Relaxed structures: MgZnO2

One point defect at a time was put into strained MgZnO2: Mg vacancy; Zn vacancy. The perfect cell has 36 atoms. Its lattice was held, and the atoms relaxed.

A neutral Mg vacancy in MgZnO2 (P3m1), under -1% of biaxial strain in the (0001) plane, 36-atom cell, spin-polarized, relaxed in PBE (VASP):
{"group": "R3m", "cell": {"a": 9.801, "c": 15.78}, "sites": [["Mg", "3a", 0, 0, 0.1086], ["Mg", "3a", 0, 0, 0.4394], ["Mg", "18c", 0.0015, 0.3335, 0.7773], ["O", "3a", 0, 0, 0.2365], ["O", "3a", 0, 0, 0.5662], ["O", "3a", 0, 0, 0.9197], ["O", "9b", 0.2109, 0.4218, 0.3997], ["O", "9b", 0.2214, 0.4428, 0.0722], ["O", "9b", 0.2221, 0.4441, 0.7402], ["O", "18c", 0.0004, 0.3328, 0.5701], ["Zn", "9b", 0.2177, 0.1088, 0.6131], ["Zn", "9b", 0.2215, 0.443, 0.6124], ["Zn", "9b", 0.2218, 0.4437, 0.946]]}

A neutral Zn vacancy in MgZnO2 (P3m1), under -1% of biaxial strain in the (0001) plane, 36-atom cell, spin-polarized, relaxed in PBE (VASP):
{"group": "R3m", "cell": {"a": 9.801, "c": 15.78}, "sites": [["Mg", "9b", 0.1086, 0.5543, 0.6654], ["Mg", "9b", 0.1106, 0.2212, 0.33], ["Mg", "9b", 0.1107, 0.2215, 0.6654], ["O", "3a", 0, 0, 0.2912], ["O", "3a", 0, 0, 0.6276], ["O", "3a", 0, 0, 0.9838], ["O", "9b", 0.0888, 0.5444, 0.4563], ["O", "9b", 0.1056, 0.5528, 0.7943], ["O", "9b", 0.1106, 0.2211, 0.4576], ["O", "18c", 0.001, 0.3338, 0.2943], ["Zn", "3a", 0, 0, 0.1615], ["Zn", "3a", 0, 0, 0.5012], ["Zn", "18c", 0.0038, 0.335, 0.5016]]}
